Relaxed structures: InAlSb2

One point defect at a time was put into InAlSb2: Al vacancy (site 1 of 3); In vacancy (site 2 of 3); Sb vacancy (site 2 of 6). The perfect cell has 36 atoms. Its lattice was held, and the atoms relaxed.

A neutral Al vacancy (site 1 of 3) in InAlSb2 (Cm), 36-atom cell, relaxed in PBEsol (VASP):
35
Lattice="-10.6711 0 -0.0004 -2.2707 -6.7092 -7.9981 2.2707 -6.7092 7.9981" pbc="T T T"
Sb -9.096 -6.709 -7.734
Sb -4.694 -6.709 -6.945
Sb -11.97 -8.944 -5.234
Sb -11.97 -4.474 -5.234
In -5.978 -6.709 -4.433
Sb -7.655 -8.964 -4.25
Sb -7.655 -4.454 -4.25
In -1.617 -6.709 -3.543
Sb -4.181 -11.194 -2.332
Sb -4.15 -6.709 -2.278
Sb -4.181 -2.224 -2.332
In -8.693 -8.938 -1.624
In -8.693 -4.48 -1.624
Sb -10.397 -11.18 -1.535
Sb -10.396 -6.709 -1.465
Sb -10.397 -2.239 -1.535
Al -4.411 -8.945 -0.781
Al -4.411 -4.473 -0.781
Sb -6.804 -8.8 0.507
Sb -6.804 -4.619 0.507
Al -0.92 -11.199 0.858
Al -0.905 -6.709 0.935
Al -0.92 -2.219 0.858
Sb -2.419 -8.952 1.053
Sb -2.419 -4.467 1.053
Al -7.205 -11.167 1.759
Al -7.205 -2.252 1.759
Sb -9.45 -6.709 2.601
Sb -5.797 -6.709 3.23
In -3.822 -8.785 3.542
In -3.822 -4.633 3.542
In 0.648 -8.868 4.355
In 0.648 -4.55 4.355
In -6.426 -6.709 6.072
Al -2.096 -6.709 7.181

A neutral In vacancy (site 2 of 3) in InAlSb2 (Cm), 36-atom cell, relaxed in PBEsol (VASP):
35
Lattice="-10.6711 0 -0.0004 -2.2707 -6.7092 -7.9981 2.2707 -6.7092 7.9981" pbc="T T T"
Sb -9.056 -6.69 -7.668
Sb -4.705 -6.7 -6.953
Sb -11.971 -8.946 -5.212
Sb -11.959 -4.417 -5.23
In -6.036 -6.552 -4.444
Sb -7.631 -8.946 -4.317
Sb -7.458 -4.022 -4.35
In -1.651 -6.673 -3.584
Sb -4.473 -2.236 -2.555
Sb -4.169 -11.23 -2.302
Sb -4.169 -6.661 -2.302
In -8.774 -8.946 -1.765
In -8.685 -4.428 -1.798
Sb -10.408 -11.205 -1.514
Sb -10.408 -6.686 -1.514
Sb -10.436 -2.236 -1.474
Al -4.354 -4.35 -0.87
Al -4.353 -8.946 -0.836
Sb -6.822 -8.946 0.263
Sb -6.785 -4.492 0.33
Al -0.966 -11.146 0.894
Al -0.966 -6.745 0.894
Al -0.943 -2.236 0.918
Sb -2.435 -4.482 1.045
Sb -2.559 -8.946 1.186
Al -7.223 -2.236 1.75
Al -7.152 -11.139 1.818
Al -7.152 -6.752 1.818
Sb -9.688 -6.765 2.768
Sb -5.187 -7.16 3.649
In -3.766 -4.63 3.554
In 0.62 -4.508 4.414
In 0.474 -8.946 4.531
In -6.414 -6.754 6.2
Al -2.083 -6.832 7.128

A neutral Sb vacancy (site 2 of 6) in InAlSb2 (Cm), 36-atom cell, spin-polarized, relaxed in PBEsol (VASP):
35
Lattice="-10.6711 0 -0.0004 -2.2707 -6.7092 -7.9981 2.2707 -6.7092 7.9981" pbc="T T T"
Sb -9.109 -6.786 -7.739
Sb -4.727 -6.722 -7.007
Sb -12.033 -4.507 -5.251
Sb -11.982 -8.946 -5.243
In -6.098 -6.739 -4.529
Sb -7.795 -4.461 -4.451
Sb -7.735 -8.946 -3.882
In -1.482 -6.772 -3.46
Sb -4.178 -11.222 -2.396
Sb -4.178 -6.669 -2.396
Sb -4.214 -2.236 -2.403
In -8.831 -4.493 -1.796
Sb -10.462 -2.236 -1.526
Sb -10.15 -10.93 -1.407
Sb -10.15 -6.961 -1.407
Al -4.46 -8.946 -0.979
Al -4.403 -4.451 -0.872
In -7.871 -8.946 -0.705
Sb -6.839 -4.396 0.259
Al -0.974 -11.183 0.802
Al -0.974 -6.708 0.802
Sb -2.535 -8.946 0.945
Al -0.952 -2.236 0.854
Sb -2.457 -4.46 0.991
Al -7.354 -11.17 1.534
Al -7.354 -6.721 1.534
Al -7.16 -2.236 1.944
Sb -9.762 -6.675 2.747
In -3.818 -8.946 3.471
Sb -5.524 -6.721 3.548
In -3.827 -4.443 3.469
In 0.606 -8.946 4.377
In 0.789 -4.41 4.538
In -6.56 -6.689 6.202
Al -2.132 -6.731 7.126
